Computed properties of MgHf2C (R3m)

MgHf2C was modelled from MgTi2C (R3m) by replacing Ti by Hf.

How was it computed?
We optimised the atoms and lattice with plane-wave r2SCAN in our DFT code, keeping the symmetry. For comparison we relaxed it with PBEsol (our DFT code).

Computing times, on virtual CPUs of a shared Intel Xeon server
Method | k-points | One run
r2SCAN (our DFT code) | 14×14×14 | 2.2 min on 2 CPUs
PBEsol (our DFT code) | 14×14×14 | 1.7 min on 1 CPU
rSCAN (VASP) | 14×14×14 | not given
r2SCAN-L (VASP) | 14×14×14 | not given
HSE06 (our DFT code) | 11×11×11 | 70 s on 12 CPUs
HSEsol (our DFT code) | 11×11×11 | 73 s on 12 CPUs
RPA@r2SCAN (VASP) | n/a | not given
One run is the wall time to compute the 4-atom cell from scratch, at fixed geometry with those k-points, plus any analysis of its bands, orbitals and charges, which differs between methods. The RPA's time for a cell covers about twenty starts of its program, on the primitive cell and several k-meshes, which count as one run.

The formation energy's elemental references include diamond-cubic C. The plasma energy is the unscreened one, from the bands' slopes on the Fermi surface, which was sampled on a fine grid of its own, and not on the k-mesh. It is not the plasmon's energy, which is shifted by transitions between bands. Among metals that have been measured, Drude fits to optical data mostly come within 10% of such values for simple and noble metals. They are up to about 40% lower for transition metals and their compounds, and lower still for strongly correlated ones. The mean over directions is a root mean square, and can be far from the value in any one direction: here the values in the basal plane and along c differ by a factor of up to 1.8. Spin-orbit coupling can matter with Hf: in tests on metals with 5d elements, it lowered the plasma energy by 5% typically and 17% at most. The resistivity is only the part that phonons cause in a perfect, ordered crystal, by the Boltzmann equation with harmonic phonons and no thermal expansion. In tests, half of 74 compounds measured 1.1 to 2 times r2SCAN's value, or 1.2 to 2.1 times PBEsol's, in part from their defects. A quarter measured more, carbides often several times as much, and a few about a third less than was computed. Spin-orbit coupling is left out, and can matter with Hf: in tests with Ta, W, Re, Ir and Pt, leaving it out put the resistivity 4 to 36% low. The mean over directions is the inverse of the mean conductivity, and is near a polycrystal's value.

Where are the atoms?
The crystal is trigonal, R3m (No. 160, hexagonal axes), with a = 3.278 Å, c = 23.510 Å. Its sites are C 3a (0, 0, 0.1669); Mg 3a (0, 0, 0.9998); Hf 3a (0, 0, 0.7809), 3a (0, 0, 0.5522).

What is known of its stability?
At 0 K, r2SCAN finds no imaginary vibration in a supercell of 500 atoms. The RPA's numerical error is about 5 meV per atom in a crystal with a clear gap and 15 in one without, or at times three times that, so it doesn't resolve smaller differences. In RPA@r2SCAN (VASP), at the r2SCAN geometry, this crystal's formation energy from the elements is −0.483 eV/atom.

What does the calculation predict?
Method | Formation energy (eV/atom) | Volume per atom (Å³) | Resistivity from phonons at 300 K (mean over directions), in μΩ cm | Drude plasma energy (mean over directions), in eV
r2SCAN | −0.555 | 18.23 | 24.9 | 3.95
PBEsol | −0.499 | 17.85 | 27.4 | 3.71

It has no band gap in r2SCAN, and the states at the Fermi level are mainly Hf d. It has none in HSE06 or HSEsol either.